Computed properties of Cu2AgSn2 (P-3m1)

This crystal was modelled from Pd2AgSn2 (P-3m1) by replacing Pd by Cu.

Method
r2SCAN: meta-GGA DFT (our DFT code), gave the structure
HSE06: hybrid DFT (our DFT code), relaxed for itself

Computing times, on virtual CPUs of a shared Intel Xeon server
Method | k-points | One run
r2SCAN (our DFT code) | 10×10×7 | 64 s on 1 CPU
r2SCAN+D3(BJ) (our DFT code) | 10×10×7 | 57 s on 1 CPU
HSE06 (our DFT code) | 8×8×6 | 88 s on 4 CPUs
One run is the wall time to compute the 5-atom cell from scratch, at fixed geometry with those k-points, plus any analysis of its bands, orbitals and charges, which differs between methods.

The plasma energy is the unscreened one, from the bands' slopes on the Fermi surface, which was sampled on a fine grid of its own, and not on the k-mesh. It is not the plasmon's energy, which is shifted by transitions between bands. Among metals that have been measured, Drude fits to optical data mostly come within 10% of such values for simple and noble metals. They are up to about 40% lower for transition metals and their compounds, and lower still for strongly correlated ones. The mean over directions is a root mean square. The resistivity is only the part that phonons cause in a perfect, ordered crystal, by the Boltzmann equation with harmonic phonons and no thermal expansion. In tests, half of 74 compounds measured 1.1 to 2 times r2SCAN's value, or 1.2 to 2.1 times PBEsol's, in part from their defects. A quarter measured more, carbides often several times as much, and a few about a third less than was computed. The mean over directions is the inverse of the mean conductivity, and is near a polycrystal's value. HSE06 tends to make a metal's bands too wide and its moments too large, so a GGA is often nearer to measurement.

Structure
Trigonal, P-3m1 (No. 164), with a = 4.428 Å, c = 5.519 Å
Cu 2d (1/3, 2/3, 0.181)
Ag 1a (0, 0, 0)
Sn 2d (2/3, 1/3, 0.318)

Properties
Method | Formation energy (eV/atom) | Volume per atom (Å³) | Resistivity from phonons at 300 K (mean over directions), in μΩ cm | Drude plasma energy (mean over directions), in eV
r2SCAN | 0.105 | 18.74 | 13.7 | 7.29
HSE06 | 0.052 | 19.06 | n/a | n/a

It has no band gap in r2SCAN. It has none in HSE06 either. Local-orbital optB88-vdW in the program CP2K disagrees on the volume per atom, giving 20.52 Å³.

Stability
At 0 K, r2SCAN finds no imaginary vibration in a supercell of 90 atoms, though the machine-learned potential PET-OMAD-S finds a vibration that is very soft or unstable. In r2SCAN it is unstable against its elements.